Crystal record: TaV3Pt4Al4 (P-43m)

This crystal was built from TaPtAl (F-43m) by replacing 75% of the Ta by V in an ordered pattern.

We optimised the atoms and lattice with plane-wave HSE06, keeping the symmetry. For comparison we relaxed it with r2SCAN, the machine-learned potential PET-OMat-S and the hybrid HISS.

Computing times, on virtual CPUs of a shared AMD EPYC server
Method | k-points | One run
HSE06 | 5×5×5 | 54 s on 4 CPUs
r2SCAN | 5×5×5 | 31 s on 1 CPU
HISS | 3×3×3 | 85 s on 1 CPU
PET-OMat-S | n/a | under 1 s on 1 CPU
PBEsol+DMFT (w2dynamics) | 6×6×6 | not given
One run is the wall time to compute the 12-atom cell from scratch, at fixed geometry with those k-points, plus any analysis of its bands, orbitals and charges, which differs between methods. Semilocal runs correct the energies, forces and stresses of HISS for a coarse k-mesh, and a single run's time leaves them out. DMFT's k-points and times are for primitive cells, which can have fewer atoms, and one run covers its bands and all the iterations of its loop.

Spin-orbit coupling is left out of the properties listed below, though the crystal holds Pt. HISS is a doubly range-separated hybrid on PBE, with exact exchange only at middle range.

The crystal is cubic (P-43m). Its primitive cell in extended XYZ format, in Å:
12
Lattice="0 0 -5.8843 5.8843 0 0 0 -5.8843 0" pbc="T T T"
Al 2.942 -2.942 -2.942
Al 0 0 -2.942
Al 2.942 0 0
Al 0 -2.942 0
V 0 0 0
V 2.942 -2.942 0
V 2.942 0 -2.942
Ta 0 -2.942 -2.942
Pt 4.393 -1.451 -1.451
Pt 1.491 -4.433 -1.451
Pt 4.393 -4.433 -4.433
Pt 1.491 -1.451 -4.433

At 0 K, HSE06 finds no imaginary vibration at the zone centre. Its HSE06 energy of mixing from TaPtAl and VPtAl in the F-43m structure is +13 meV/atom.

Property | Method and value
Band gap (eV) | HSE06 gives 0.76, r2SCAN gives 0.23, HISS gives 1.40
Formation energy (eV/atom) | HSE06 gives −0.686, r2SCAN gives −0.662, PET-OMat-S gives −0.581
Volume per atom (Å³) | HSE06 gives 16.98, r2SCAN gives 17.15, PET-OMat-S gives 17.47, HISS gives 16.86
Bulk modulus (GPa) | PET-OMat-S gives 147
Harmonic-mean electron mass (m_e) | HISS gives 0.467
Harmonic-mean hole mass (m_e) | HISS gives 0.37
Shear modulus (GPa) | PET-OMat-S gives 53
Debye temperature from elasticity (K) | PET-OMat-S gives 300

PBEsol in a DFT program disagrees on the shear modulus, giving 70 GPa. Dynamical mean-field theory (PBEsol+DMFT in w2dynamics; U = 4.9 eV and J = 0.64 eV on V d) describes the paramagnet at 600 K. Such results depend on U and J. The paramagnet is a semimetal, or has a gap too narrow to survive at this temperature. It has no large unscreened d moment.